Relaxed structures: Sn2Ge6Se5Te3

In Sn2Ge6Se5Te3, every Ge atom was replaced by Zn, Cd, Hg or Pb. Each began in the structure of Sn2Ge6Se5Te3, and the atoms and the lattice relaxed within its symmetry.

Sn2Cd6Se5Te3 (Pm), held on the lattice of Sn2Ge6Se5Te3, relaxed in rVV10:
{"group": "Pm", "cell": {"a": 8.968, "b": 4.166, "c": 11.972, "beta": 90.28}, "sites": [["Cd", "1a", 0.3691, 0, 0.3827], ["Cd", "1a", 0.8575, 0, 0.8748], ["Cd", "1a", 0.8844, 0, 0.3729], ["Cd", "1b", 0.1098, 0.5, 0.1322], ["Cd", "1b", 0.6061, 0.5, 0.6293], ["Cd", "1b", 0.641, 0.5, 0.124], ["Se", "1a", 0.3887, 0, 0.6191], ["Se", "1a", 0.8704, 0, 0.1203], ["Se", "1a", 0.879, 0, 0.6264], ["Se", "1b", 0.1194, 0.5, 0.366], ["Se", "1b", 0.6439, 0.5, 0.8659], ["Sn", "1a", 0.3825, 0, 0.8705], ["Sn", "1b", 0.1022, 0.5, 0.6178], ["Te", "1a", 0.3857, 0, 0.1337], ["Te", "1b", 0.121, 0.5, 0.8816], ["Te", "1b", 0.6395, 0.5, 0.3826]]}
